Relaxed structures: HfTiZr2Ta4Ge4

A uniaxial stress strained HfTiZr2Ta4Ge4 along [100]. Positive strain is tensile. The atoms and the rest of the lattice relaxed, so that the only stress is the imposed one.

HfTiZr2Ta4Ge4 (P4mm), relaxed in r2SCAN (VASP):
{"group": "P4mm", "cell": {"a": 3.854, "c": 14.677}, "sites": [["Ge", "1a", 0, 0, 0.5385], ["Ge", "1a", 0, 0, 0.8102], ["Ge", "1b", 0.5, 0.5, 0.0418], ["Ge", "1b", 0.5, 0.5, 0.3163], ["Hf", "1a", 0, 0, 0.0009], ["Ta", "2c", 0, 0.5, 0.1778], ["Ta", "2c", 0, 0.5, 0.6734], ["Ti", "1b", 0.5, 0.5, 0.5035], ["Zr", "1a", 0, 0, 0.3542], ["Zr", "1b", 0.5, 0.5, 0.8523]]}

HfTiZr2Ta4Ge4 (P4mm), relaxed in PBEsol (GPAW):
{"group": "P4mm", "cell": {"a": 3.827, "c": 14.593}, "sites": [["Ge", "1a", 0, 0, 0.5382], ["Ge", "1a", 0, 0, 0.8104], ["Ge", "1b", 0.5, 0.5, 0.0418], ["Ge", "1b", 0.5, 0.5, 0.3168], ["Hf", "1a", 0, 0, 0.0005], ["Ta", "2c", 0, 0.5, 0.1781], ["Ta", "2c", 0, 0.5, 0.6734], ["Ti", "1b", 0.5, 0.5, 0.5029], ["Zr", "1a", 0, 0, 0.3541], ["Zr", "1b", 0.5, 0.5, 0.8525]]}

HfTiZr2Ta4Ge4 (P4mm), -2% uniaxial strain along [100], relaxed in r2SCAN (VASP):
{"group": "Pmm2", "cell": {"a": 3.777, "b": 3.915, "c": 14.698}, "sites": [["Ge", "1a", 0, 0, 0.5385], ["Ge", "1a", 0, 0, 0.8102], ["Ge", "1d", 0.5, 0.5, 0.0419], ["Ge", "1d", 0.5, 0.5, 0.3163], ["Hf", "1a", 0, 0, 0.0006], ["Ta", "1b", 0, 0.5, 0.1779], ["Ta", "1b", 0, 0.5, 0.6733], ["Ta", "1c", 0.5, 0, 0.1778], ["Ta", "1c", 0.5, 0, 0.6735], ["Ti", "1d", 0.5, 0.5, 0.5032], ["Zr", "1a", 0, 0, 0.3545], ["Zr", "1d", 0.5, 0.5, 0.8525]]}

HfTiZr2Ta4Ge4 (P4mm), -2% uniaxial strain along [100], relaxed in PBEsol (GPAW):
{"group": "Pmm2", "cell": {"a": 3.75, "b": 3.891, "c": 14.608}, "sites": [["Ge", "1a", 0, 0, 0.5381], ["Ge", "1a", 0, 0, 0.8104], ["Ge", "1d", 0.5, 0.5, 0.0417], ["Ge", "1d", 0.5, 0.5, 0.3169], ["Hf", "1a", 0, 0, 0.0003], ["Ta", "1b", 0, 0.5, 0.1782], ["Ta", "1b", 0, 0.5, 0.6732], ["Ta", "1c", 0.5, 0, 0.1781], ["Ta", "1c", 0.5, 0, 0.6736], ["Ti", "1d", 0.5, 0.5, 0.5028], ["Zr", "1a", 0, 0, 0.3542], ["Zr", "1d", 0.5, 0.5, 0.8526]]}

HfTiZr2Ta4Ge4 (P4mm), -1% uniaxial strain along [100], relaxed in r2SCAN (VASP):
{"group": "Pmm2", "cell": {"a": 3.816, "b": 3.885, "c": 14.686}, "sites": [["Ge", "1a", 0, 0, 0.5385], ["Ge", "1a", 0, 0, 0.8102], ["Ge", "1d", 0.5, 0.5, 0.0419], ["Ge", "1d", 0.5, 0.5, 0.3163], ["Hf", "1a", 0, 0, 0.0008], ["Ta", "1b", 0, 0.5, 0.1779], ["Ta", "1b", 0, 0.5, 0.6733], ["Ta", "1c", 0.5, 0, 0.1778], ["Ta", "1c", 0.5, 0, 0.6735], ["Ti", "1d", 0.5, 0.5, 0.5034], ["Zr", "1a", 0, 0, 0.3543], ["Zr", "1d", 0.5, 0.5, 0.8524]]}

HfTiZr2Ta4Ge4 (P4mm), -1% uniaxial strain along [100], relaxed in PBEsol (GPAW):
{"group": "Pmm2", "cell": {"a": 3.788, "b": 3.858, "c": 14.601}, "sites": [["Ge", "1a", 0, 0, 0.5382], ["Ge", "1a", 0, 0, 0.8104], ["Ge", "1d", 0.5, 0.5, 0.0418], ["Ge", "1d", 0.5, 0.5, 0.3168], ["Hf", "1a", 0, 0, 0.0004], ["Ta", "1b", 0, 0.5, 0.1781], ["Ta", "1b", 0, 0.5, 0.6733], ["Ta", "1c", 0.5, 0, 0.1781], ["Ta", "1c", 0.5, 0, 0.6735], ["Ti", "1d", 0.5, 0.5, 0.5028], ["Zr", "1a", 0, 0, 0.3542], ["Zr", "1d", 0.5, 0.5, 0.8525]]}

HfTiZr2Ta4Ge4 (P4mm), +1% uniaxial strain along [100], relaxed in r2SCAN (VASP):
{"group": "Pmm2", "cell": {"a": 3.824, "b": 3.893, "c": 14.669}, "sites": [["Ge", "1a", 0, 0, 0.1898], ["Ge", "1a", 0, 0, 0.4615], ["Ge", "1d", 0.5, 0.5, 0.6837], ["Ge", "1d", 0.5, 0.5, 0.9582], ["Hf", "1a", 0, 0, 0.999], ["Ta", "1b", 0, 0.5, 0.3267], ["Ta", "1b", 0, 0.5, 0.8222], ["Ta", "1c", 0.5, 0, 0.3266], ["Ta", "1c", 0.5, 0, 0.8222], ["Ti", "1d", 0.5, 0.5, 0.4964], ["Zr", "1a", 0, 0, 0.6459], ["Zr", "1d", 0.5, 0.5, 0.1478]]}

HfTiZr2Ta4Ge4 (P4mm), +1% uniaxial strain along [100], relaxed in PBEsol (GPAW):
{"group": "Pmm2", "cell": {"a": 3.796, "b": 3.865, "c": 14.587}, "sites": [["Ge", "1a", 0, 0, 0.1896], ["Ge", "1a", 0, 0, 0.4618], ["Ge", "1d", 0.5, 0.5, 0.6831], ["Ge", "1d", 0.5, 0.5, 0.9582], ["Hf", "1a", 0, 0, 0.9994], ["Ta", "1b", 0, 0.5, 0.3267], ["Ta", "1b", 0, 0.5, 0.8219], ["Ta", "1c", 0.5, 0, 0.3265], ["Ta", "1c", 0.5, 0, 0.8219], ["Ti", "1d", 0.5, 0.5, 0.497], ["Zr", "1a", 0, 0, 0.646], ["Zr", "1d", 0.5, 0.5, 0.1476]]}

HfTiZr2Ta4Ge4 (P4mm), +2% uniaxial strain along [100], relaxed in r2SCAN (VASP):
{"group": "Pmm2", "cell": {"a": 3.796, "b": 3.932, "c": 14.66}, "sites": [["Ge", "1a", 0, 0, 0.1897], ["Ge", "1a", 0, 0, 0.4615], ["Ge", "1d", 0.5, 0.5, 0.6836], ["Ge", "1d", 0.5, 0.5, 0.9582], ["Hf", "1a", 0, 0, 0.9989], ["Ta", "1b", 0, 0.5, 0.3267], ["Ta", "1b", 0, 0.5, 0.8221], ["Ta", "1c", 0.5, 0, 0.3265], ["Ta", "1c", 0.5, 0, 0.8222], ["Ti", "1d", 0.5, 0.5, 0.4963], ["Zr", "1a", 0, 0, 0.6461], ["Zr", "1d", 0.5, 0.5, 0.1479]]}

HfTiZr2Ta4Ge4 (P4mm), +2% uniaxial strain along [100], relaxed in PBEsol (GPAW):
{"group": "Pmm2", "cell": {"a": 3.763, "b": 3.903, "c": 14.581}, "sites": [["Ge", "1a", 0, 0, 0.1896], ["Ge", "1a", 0, 0, 0.4618], ["Ge", "1d", 0.5, 0.5, 0.6831], ["Ge", "1d", 0.5, 0.5, 0.9583], ["Hf", "1a", 0, 0, 0.9993], ["Ta", "1b", 0, 0.5, 0.3268], ["Ta", "1b", 0, 0.5, 0.8219], ["Ta", "1c", 0.5, 0, 0.3264], ["Ta", "1c", 0.5, 0, 0.822], ["Ti", "1d", 0.5, 0.5, 0.4969], ["Zr", "1a", 0, 0, 0.6461], ["Zr", "1d", 0.5, 0.5, 0.1478]]}

HfTiZr2Ta4Ge4 (P4mm), +2% uniaxial strain along [100], other dimensions held, relaxed in r2SCAN (VASP):
{"group": "Pmm2", "cell": {"a": 3.854, "b": 3.932, "c": 14.678}, "sites": [["Ge", "1a", 0, 0, 0.1898], ["Ge", "1a", 0, 0, 0.4613], ["Ge", "1d", 0.5, 0.5, 0.6838], ["Ge", "1d", 0.5, 0.5, 0.9582], ["Hf", "1a", 0, 0, 0.9982], ["Ta", "1b", 0, 0.5, 0.3266], ["Ta", "1b", 0, 0.5, 0.8222], ["Ta", "1c", 0.5, 0, 0.3265], ["Ta", "1c", 0.5, 0, 0.8223], ["Ti", "1d", 0.5, 0.5, 0.4956], ["Zr", "1a", 0, 0, 0.6466], ["Zr", "1d", 0.5, 0.5, 0.1485]]}

HfTiZr2Ta4Ge4 (P4mm), +2% uniaxial strain along [100], other dimensions held, relaxed in PBEsol (GPAW):
{"group": "Pmm2", "cell": {"a": 3.827, "b": 3.903, "c": 14.593}, "sites": [["Ge", "1a", 0, 0, 0.1897], ["Ge", "1a", 0, 0, 0.4616], ["Ge", "1d", 0.5, 0.5, 0.6833], ["Ge", "1d", 0.5, 0.5, 0.9582], ["Hf", "1a", 0, 0, 0.9986], ["Ta", "1b", 0, 0.5, 0.3267], ["Ta", "1b", 0, 0.5, 0.822], ["Ta", "1c", 0.5, 0, 0.3265], ["Ta", "1c", 0.5, 0, 0.822], ["Ti", "1d", 0.5, 0.5, 0.4962], ["Zr", "1a", 0, 0, 0.6467], ["Zr", "1d", 0.5, 0.5, 0.1483]]}
